Relaxed structures: SnGe2

In SnGe2, one Ge atom in 20 (next to 4 Sn) was replaced by Al or Sb. All runs used one cell of 30 atoms, in which the atoms and the lattice relaxed.

SnGe2 (I-4m2), relaxed in HISS:
{"group": "I-4m2", "cell": {"a": 4.195, "c": 17.856}, "sites": [["Ge", "2a", 0, 0, 0], ["Ge", "2d", 0, 0.5, 0.75], ["Ge", "4f", 0, 0.5, 0.0761], ["Sn", "4e", 0, 0, 0.3367]]}

Al substituting for Ge (next to 4 Sn) in SnGe2 (I-4m2), 1 in 20, relaxed in r2SCAN:
{"group": "I-4", "cell": {"a": 9.448, "c": 18.046}, "sites": [["Al", "2c", 0, 0.5, 0.25], ["Ge", "2a", 0, 0, 0], ["Ge", "4f", 0, 0.5, 0.576], ["Ge", "8g", 0.098, 0.199, 0.7512], ["Ge", "8g", 0.0986, 0.6997, 0.4992], ["Ge", "8g", 0.0991, 0.1995, 0.0757], ["Ge", "8g", 0.103, 0.2002, 0.4242], ["Sn", "4e", 0, 0, 0.3371], ["Sn", "8g", 0.0995, 0.6999, 0.1632], ["Sn", "8g", 0.1029, 0.6991, 0.8365]]}

Al substituting for Ge (next to 4 Sn) in SnGe2 (I-4m2), 1 in 20, relaxed in PBEsol:
{"group": "I-4", "cell": {"a": 9.433, "c": 18.015}, "sites": [["Al", "2c", 0, 0.5, 0.25], ["Ge", "2a", 0, 0, 0], ["Ge", "4f", 0, 0.5, 0.5759], ["Ge", "8g", 0.0979, 0.1988, 0.7513], ["Ge", "8g", 0.0985, 0.6997, 0.4992], ["Ge", "8g", 0.0992, 0.1995, 0.0756], ["Ge", "8g", 0.1031, 0.2002, 0.4243], ["Sn", "4e", 0, 0, 0.3372], ["Sn", "8g", 0.0994, 0.7, 0.1631], ["Sn", "8g", 0.1032, 0.699, 0.8365]]}

Al substituting for Ge (next to 4 Sn) in SnGe2 (I-4m2), 1 in 20, relaxed in HSE06:
{"group": "I-4", "cell": {"a": 9.451, "c": 18.055}, "sites": [["Al", "2c", 0, 0.5, 0.25], ["Ge", "2a", 0, 0, 0], ["Ge", "4f", 0, 0.5, 0.5761], ["Ge", "8g", 0.0981, 0.199, 0.7512], ["Ge", "8g", 0.0986, 0.6998, 0.4992], ["Ge", "8g", 0.0991, 0.1995, 0.0759], ["Ge", "8g", 0.1029, 0.2002, 0.4241], ["Sn", "4e", 0, 0, 0.337], ["Sn", "8g", 0.0995, 0.7, 0.1632], ["Sn", "8g", 0.1028, 0.6992, 0.8364]]}

Sb substituting for Ge (next to 4 Sn) in SnGe2 (I-4m2), 1 in 20, relaxed in r2SCAN:
{"group": "I-4", "cell": {"a": 9.539, "c": 18.076}, "sites": [["Ge", "2a", 0, 0, 0], ["Ge", "4f", 0, 0.5, 0.5759], ["Ge", "8g", 0.0965, 0.2011, 0.7491], ["Ge", "8g", 0.0983, 0.699, 0.5], ["Ge", "8g", 0.1, 0.1969, 0.4257], ["Ge", "8g", 0.1034, 0.1986, 0.0743], ["Sb", "2c", 0, 0.5, 0.25], ["Sn", "4e", 0, 0, 0.337], ["Sn", "8g", 0.1006, 0.6991, 0.837], ["Sn", "8g", 0.1065, 0.714, 0.1573]]}

Sb substituting for Ge (next to 4 Sn) in SnGe2 (I-4m2), 1 in 20, relaxed in PBEsol:
{"group": "I-4", "cell": {"a": 9.52, "c": 18.034}, "sites": [["Ge", "2a", 0, 0, 0], ["Ge", "4f", 0, 0.5, 0.5759], ["Ge", "8g", 0.0967, 0.2011, 0.749], ["Ge", "8g", 0.0984, 0.699, 0.5001], ["Ge", "8g", 0.0997, 0.1968, 0.4259], ["Ge", "8g", 0.1036, 0.1986, 0.0741], ["Sb", "2c", 0, 0.5, 0.25], ["Sn", "4e", 0, 0, 0.3371], ["Sn", "8g", 0.1003, 0.6993, 0.837], ["Sn", "8g", 0.1065, 0.7139, 0.1572]]}

Sb substituting for Ge (next to 4 Sn) in SnGe2 (I-4m2), 1 in 20, relaxed in HSE06:
{"group": "I-4", "cell": {"a": 9.542, "c": 18.082}, "sites": [["Ge", "2a", 0, 0, 0], ["Ge", "4f", 0, 0.5, 0.5761], ["Ge", "8g", 0.0968, 0.2011, 0.7491], ["Ge", "8g", 0.0985, 0.6991, 0.5001], ["Ge", "8g", 0.0998, 0.197, 0.4255], ["Ge", "8g", 0.1033, 0.1987, 0.0745], ["Sb", "2c", 0, 0.5, 0.25], ["Sn", "4e", 0, 0, 0.3369], ["Sn", "8g", 0.1004, 0.6992, 0.8369], ["Sn", "8g", 0.1063, 0.7135, 0.1576]]}

Sb substituting for Ge (next to 4 Sn) in SnGe2 (I-4m2), 1 in 20, relaxed in HISS:
{"group": "I-4", "cell": {"a": 9.472, "c": 17.936}, "sites": [["Ge", "2a", 0, 0, 0], ["Ge", "4f", 0, 0.5, 0.5761], ["Ge", "8g", 0.0967, 0.201, 0.7491], ["Ge", "8g", 0.0984, 0.6991, 0.5], ["Ge", "8g", 0.1, 0.1971, 0.4255], ["Ge", "8g", 0.1032, 0.1987, 0.0745], ["Sb", "2c", 0, 0.5, 0.25], ["Sn", "4e", 0, 0, 0.3369], ["Sn", "8g", 0.1006, 0.6992, 0.8369], ["Sn", "8g", 0.1063, 0.7135, 0.1576]]}
